Hexagonal NbRh2 from first principles

NbRh2 was derived from NbCo2 (P63/mmc) by replacing Co by Rh.

VASP relaxed the cell in r2SCAN, with PBE PAW potentials (Nb_sv, Rh_pv), a 450 eV cutoff, Gaussian smearing of 0.1 eV. A copy was also relaxed with PBEsol (VASP) and the machine-learned potential SevenNet-l3i5.

Computing times, on virtual CPUs of a shared Intel Xeon server
Method | k-points | One run
r2SCAN (VASP) | 8×8×4 | not given
r2SCAN (GPAW) | 8×8×4 | 5.9 min on 8 CPUs
PBEsol (VASP) | 8×8×4 | not given
SevenNet-l3i5 | n/a | under 1 s on 1 CPU
One run is the wall time to compute the 12-atom cell from scratch, at fixed geometry with those k-points, plus any analysis of its bands, orbitals and charges, which differs between methods.

A machine-learned potential finds that this structure, once disturbed, distorts and gains at least 69 meV per atom. The density of states is a broadened average over interpolated bands, and can be 20% or more from the value at the Fermi level itself.

Property | Method and value
Formation energy (eV/atom) | r2SCAN gives −0.225, PBEsol gives −0.209, SevenNet-l3i5 gives −0.205
Volume per atom (Å³) | r2SCAN gives 15.46, PBEsol gives 15.14, SevenNet-l3i5 gives 15.79
Density of states within 0.4 eV of E_F (states/eV per atom) | r2SCAN gives 1.13, PBEsol gives 1.17

It has no band gap in r2SCAN, and the states at the Fermi level are mainly Rh d and Nb d.

At 0 K, SevenNet-l3i5 finds it unstable, with imaginary vibration at the zone centre (down to 103i cm⁻¹).

The crystal is hexagonal (P63/mmc). Its primitive cell in fractional coordinates:
a, b, c = 5.095, 5.095, 8.25 Å; α, β, γ = 90°, 90°, 120°
Rh 0 0 0
Rh 0 0 0.5
Rh 0.8302 0.6604 0.25
Rh 0.1698 0.3396 0.75
Rh 0.1698 0.8302 0.75
Rh 0.8302 0.1698 0.25
Rh 0.3396 0.1698 0.25
Rh 0.6604 0.8302 0.75
Nb 0.3333 0.6667 0.0768
Nb 0.6667 0.3333 0.9232
Nb 0.6667 0.3333 0.5768
Nb 0.3333 0.6667 0.4232